Computed properties of Sn2PbSi3C4Ge2 (P1)

This crystal was derived from Sn3Si3C4Ge2 (Cm; itself made from SiC by substitution) by replacing 33.3% of the Sn by Pb in an ordered pattern.

Method
The geometry is from r2SCAN (VASP, 520 eV cutoff). Values from PBEsol (VASP) and the machine-learned potential PET-OMat-S follow a separate relaxation.

Computing times, on virtual CPUs of a shared Intel Xeon server
Method | k-points | One run
r2SCAN (VASP) | 6×6×5 | not given
r2SCAN (GPAW) | 6×6×5 | 6.5 min on 8 CPUs
PBEsol (VASP) | 6×6×5 | not given
MS2 (VASP) | 6×6×5 | not given
PET-OMat-S | n/a | under 1 s on 1 CPU
One run is the wall time to compute the 12-atom cell from scratch, at fixed geometry with those k-points, plus any analysis of its bands, orbitals and charges, which differs between methods.

A machine-learned potential finds that this structure, once disturbed, distorts and gains at least 6 meV per atom. The formation energy's elemental references include diamond-cubic C. The density of states is a broadened average over interpolated bands, and can be 20% or more from the value at the Fermi level itself.

Structure
The crystal is triclinic (P1). Its primitive cell in POSCAR format:
Sn2PbSi3C4Ge2
1.0
-6.1579 -0.0105 -0.0091
2.9702 -5.4059 0.0163
1.0093 1.6858 6.0739
C Si Ge Pb Sn
4 3 2 1 2
Direct
0.3221 0.949 0.9731
0.7346 0.734 0.03
0.9523 0.3243 0.984
0.1196 0.1324 0.4794
0.8259 0.8275 0.342
0.6424 0.9702 0.9155
0.9722 0.6434 0.9176
0.5342 0.8175 0.5301
0.8396 0.5455 0.5325
0.4301 0.1132 0.3499
0.1083 0.4228 0.3444
0.2687 0.2701 0.8515

Stability
At 0 K, PET-OMat-S finds no imaginary vibration at the zone centre. In r2SCAN it is unstable against its elements.

Properties
Formation energy (eV/atom): r2SCAN gives 0.603, PBEsol gives 0.616, PET-OMat-S gives 0.619
Volume per atom (Å³): r2SCAN gives 16.87, PBEsol gives 16.69, PET-OMat-S gives 17.22
Bulk modulus (GPa): PET-OMat-S gives 88
Density of states within 0.4 eV of E_F (states/eV per atom): r2SCAN gives 0.18, PBEsol gives 0.24

It has no band gap in r2SCAN.